Relaxed structures: Zr2Ti3N5

The amount of C in Zr2Ti3N5 was varied, by putting it in place of one N atom (next to 1 Ti and 5 Zr) in cells of 20 and 10 atoms. In each cell the atoms and the lattice relaxed.

Zr2Ti3N5 (I4/mmm), relaxed in r2SCAN (VASP):
{"group": "I4/mmm", "cell": {"a": 3.121, "c": 21.932}, "sites": [["N", "2a", 0, 0, 0], ["N", "4e", 0, 0, 0.1963], ["N", "4e", 0, 0, 0.405], ["Ti", "2b", 0, 0, 0.5], ["Ti", "4e", 0, 0, 0.0938], ["Zr", "4e", 0, 0, 0.3047]]}

Zr2Ti3N5 (I4/mmm), relaxed in PBEsol (Quantum ESPRESSO):
{"group": "I4/mmm", "cell": {"a": 3.095, "c": 21.741}, "sites": [["N", "2a", 0, 0, 0], ["N", "4e", 0, 0, 0.196], ["N", "4e", 0, 0, 0.405], ["Ti", "2b", 0, 0, 0.5], ["Ti", "4e", 0, 0, 0.0942], ["Zr", "4e", 0, 0, 0.3043]]}

C substituting for N (next to 1 Ti and 5 Zr) in Zr2Ti3N5 (I4/mmm), 10% C, relaxed in r2SCAN (VASP):
20
Lattice="-3.1325 3.1325 0 -3.1328 -3.1328 0 1.5664 1.5664 10.9765" pbc="T T T"
Ti -1.566 -1.566 0.008
N -3.133 0 0.003
N 0 0 0.002
Ti 0 0 2.045
N -1.566 -1.566 2.084
Ti -3.133 0 2.071
N -1.566 1.566 2.082
Zr -1.566 -1.566 4.272
N -3.133 0 4.296
N 0 0 4.29
Zr -1.566 1.566 4.324
N -1.566 -1.566 6.673
Zr -3.133 0 6.691
Zr 0 0 6.697
C -1.566 1.566 6.673
Ti -1.566 -1.566 8.937
N -3.133 0 8.897
N 0 0 8.902
Ti -1.566 1.566 8.875
Ti -3.133 0 10.969

C substituting for N (next to 1 Ti and 5 Zr) in Zr2Ti3N5 (I4/mmm), 10% C, relaxed in PBEsol (Quantum ESPRESSO):
20
Lattice="-3.107 3.107 0 -3.1069 -3.1069 0 1.5535 1.5535 10.8814" pbc="T T T"
Ti -1.553 -1.553 0.006
N -3.107 0 0.004
N 0 0 0.001
Ti 0 0 2.038
N -1.553 -1.553 2.067
Ti -3.107 0 2.06
N -1.554 1.554 2.062
Zr -1.553 -1.553 4.249
N -3.107 0 4.257
N 0 0 4.253
Zr -1.554 1.554 4.282
N -1.553 -1.553 6.619
Zr -3.107 0 6.624
Zr 0 0 6.63
C -1.554 1.554 6.621
Ti -1.553 -1.553 8.846
N -3.107 0 8.818
N 0 0 8.822
Ti -1.554 1.554 8.8
Ti -3.107 0 10.875

C substituting for N (next to 1 Ti and 5 Zr) in Zr2Ti3N5 (I4/mmm), 20% C, relaxed in r2SCAN (VASP):
10
Lattice="0 -3.1452 0 -3.1452 0 0 1.5726 -1.5726 -10.9818" pbc="T T T"
N -1.573 -1.573 -10.979
N 0 -3.145 -8.901
Ti -1.573 -1.573 -8.926
Zr 0 -3.145 -6.664
N -1.573 -1.573 -6.702
C 0 -3.145 -4.302
Zr -1.573 -1.573 -4.279
Ti 0 -3.145 -2.088
N -1.573 -1.573 -2.066
Ti -1.573 -1.573 -0.001

C substituting for N (next to 1 Ti and 5 Zr) in Zr2Ti3N5 (I4/mmm), 20% C, relaxed in PBEsol (Quantum ESPRESSO):
10
Lattice="0 -3.1179 0 -3.1179 0 0 1.5589 -1.5589 -10.895" pbc="T T T"
N -1.559 -1.559 -10.892
N 0 -3.118 -8.83
Ti -1.559 -1.559 -8.85
Zr 0 -3.118 -6.613
N -1.559 -1.559 -6.646
C 0 -3.118 -4.266
Zr -1.559 -1.559 -4.253
Ti 0 -3.118 -2.07
N -1.559 -1.559 -2.054
Ti -1.559 -1.559 -0.001
